Relaxed structures: BiAlPAs

Hydrostatic pressure was applied to BiAlPAs. The atoms and the lattice relaxed at each pressure.

BiAlPAs (Pmm2), at 0.5 GPa, relaxed in PBEsol (VASP):
{"group": "Pmm2", "cell": {"a": 4.029, "b": 4.255, "c": 6.27}, "sites": [["Al", "1d", 0.5, 0.5, 0.5082], ["As", "1c", 0.5, 0, 0.3029], ["Bi", "1a", 0, 0, 0.9835], ["P", "1b", 0, 0.5, 0.7054]]}

BiAlPAs (Pmm2), at 1 GPa, relaxed in PBEsol (VASP):
{"group": "Pmm2", "cell": {"a": 4.015, "b": 4.241, "c": 6.261}, "sites": [["Al", "1d", 0.5, 0.5, 0.5081], ["As", "1c", 0.5, 0, 0.303], ["Bi", "1a", 0, 0, 0.9834], ["P", "1b", 0, 0.5, 0.7055]]}

BiAlPAs (Pmm2), at 2 GPa, relaxed in PBEsol (VASP):
{"group": "Pmm2", "cell": {"a": 3.986, "b": 4.215, "c": 6.244}, "sites": [["Al", "1d", 0.5, 0.5, 0.5079], ["As", "1c", 0.5, 0, 0.3033], ["Bi", "1a", 0, 0, 0.9832], ["P", "1b", 0, 0.5, 0.7056]]}
